Computed properties of CaLaBi2O6 (Fm-3m)

This crystal was built from BaLaRu2O6 (Fm-3m; itself made from BaLaFe2O6 by substitution) by replacing Ba by Ca, then replacing Ru by Ti, then replacing Ti by Bi.

We optimised the atoms and lattice with plane-wave PBE in our DFT code, keeping the symmetry. We then ran r2SCAN (VASP) on the result. For comparison we relaxed it with the machine-learned potential MACE-MPA-0.

Computing times, on virtual CPUs of a shared Intel Xeon (Granite Rapids) server
Method | k-points | One run
PBE (our DFT code) | 8×8×8 | 16 s on 1 CPU
r2SCAN (VASP) | 8×8×8 | not given
MACE-MPA-0 | n/a | under 1 s on 1 CPU
One run is the wall time to compute the 10-atom cell from scratch, at fixed geometry with those k-points, plus any analysis of its bands, orbitals and charges, which differs between methods.

A machine-learned potential finds that this structure, once disturbed, distorts and gains at least 409 meV per atom. The density of states is a broadened average over interpolated bands, and can be 20% or more from the value at the Fermi level itself. The orbitals' densities at the program's own Fermi level add up to more than the PBE density of states. Two such values in three are over 10% too low, and some by half.

Formation energy (eV/atom): PBE gives −1.585
Volume per atom (Å³): PBE gives 17.07, MACE-MPA-0 gives 16.90
Bulk modulus (GPa): PBE gives 112, MACE-MPA-0 gives 102
Density of states at E_F (states/eV per atom): PBE gives 0.49, r2SCAN gives 0.37

It has no band gap in PBE, and the states at the Fermi level are mainly La f. With 10×10×10 k-points in place of 8×8×8, PBE gives a density of states at E_F of 0.41 states/eV per atom. Local-orbital PBE in the program CP2K disagrees on the density of states at E_F, giving 0.12 states/eV per atom.

At 0 K, PBE finds it unstable, with imaginary vibration at the zone centre (down to 266i cm⁻¹).

data_CaLaBi2O6
_symmetry_space_group_name_H-M 'Fm-3m'
_symmetry_Int_Tables_number 225
_cell_length_a 8.805
_cell_length_b 8.805
_cell_length_c 8.805
_cell_angle_alpha 90
_cell_angle_beta 90
_cell_angle_gamma 90
loop_
_atom_site_label
_atom_site_fract_x
_atom_site_fract_y
_atom_site_fract_z
O1 0 0.25 0.25
Bi1 0.25 0.25 0.25
Ca1 0 0 0.5
La1 0 0 0